Computed properties of V2W2C3N (Fmm2)

This crystal was built from TaWN2 (Pmm2; itself made from WN by substitution) by replacing 75% of the N by C in an ordered pattern, then replacing Ta by V.

We optimised the atoms and lattice with plane-wave PBE in GPAW, keeping the symmetry. For comparison we relaxed it with the machine-learned potential PET-OMat-S.

Computing times, on virtual CPUs of a shared server
Method | k-points | One run
PBE (GPAW) | 10×10×10 | 4.1 min on 8 CPUs
LAK (VASP) | 10×10×10 | not given
PET-OMat-S | n/a | under 1 s on 1 CPU
One run is the wall time to compute the 8-atom cell from scratch, at fixed geometry with those k-points, plus any analysis of its bands, orbitals and charges, which differs between methods.

The density of states is a broadened average over interpolated bands, and can be 20% or more from the value at the Fermi level itself. The formation energy's elemental references include diamond-cubic C.

Method | Formation energy (eV/atom) | Volume per atom (Å³) | Bulk modulus (GPa) | Density of states at E_F (states/eV per atom)
PBE | −0.364 | 9.82 | n/a | 0.47
PET-OMat-S | −0.424 | 9.80 | 341 | n/a

It has no band gap in PBE, and the states at the Fermi level are mainly V d and W d.

At 0 K, PET-OMat-S finds no imaginary vibration in a supercell of 64 atoms.

Orthorhombic, Fmm2 (No. 42), with a = 5.541 Å, b = 5.731 Å, c = 9.893 Å
C 8c (0, 0.248, 0.414), 4a (0, 0, 0.669)
N 4a (0, 0, 0.170)
V 8b (1/4, 1/4, 0.249)
W 8d (0.251, 0, 0.001)